Trigonal AsAlNSb from first principles

AsAlNSb was modelled from InAlNSb (R3m; itself made from InSb by substitution) by replacing In by As.

Method
VASP relaxed the cell in PBEsol, with PBE PAW potentials (N, Al, As, Sb), a 520 eV cutoff, Gaussian smearing of 0.1 eV. A copy was also relaxed with the machine-learned potential PET-MAD-S 1.6 and rSCAN (VASP).

Computing times, on virtual CPUs of a shared server
Method | k-points | One run
PBEsol (VASP) | 12×12×12 | 82 s on 1 CPU
rSCAN (VASP) | 12×12×12 | 4.7 min on 1 CPU
PET-MAD-S 1.6 | n/a | under 1 s on 1 CPU
One run is the wall time to compute the 4-atom cell from scratch, at fixed geometry with those k-points, plus any analysis of its bands, orbitals and charges, which differs between methods.

A machine-learned potential finds that this structure, once disturbed, distorts and gains at least 217 meV per atom. The density of states is a broadened average over interpolated bands, and can be 20% or more from the value at the Fermi level itself.

Structure
The crystal is trigonal (R3m). Its primitive cell in extended XYZ format, in Å:
4
Lattice="2.0138 3.488 0 -2.0138 3.488 0 0 -2.3253 5.7458" pbc="T T T"
N 0 4.651 3.489
Al 0 4.651 5.359
As 0 2.325 3.346
Sb 0 2.325 0.734

Properties
Property | PBEsol | PET-MAD-S 1.6 | rSCAN
Band gap (eV) | 0.00 | n/a | 0.26
Formation energy (eV/atom) | 0.350 | 0.422 | 0.348
Volume per atom (Å³) | 20.18 | 20.57 | 20.53
Density of states at E_F (states/eV per atom) | 0.08 | n/a | n/a
Highest phonon at Γ (cm⁻¹) | 678 | 698 | n/a

It has no band gap in PBEsol.

Stability
At 0 K, PBEsol finds it unstable, with imaginary vibration at the zone centre (down to 91i cm⁻¹). In PBEsol it is unstable against its elements.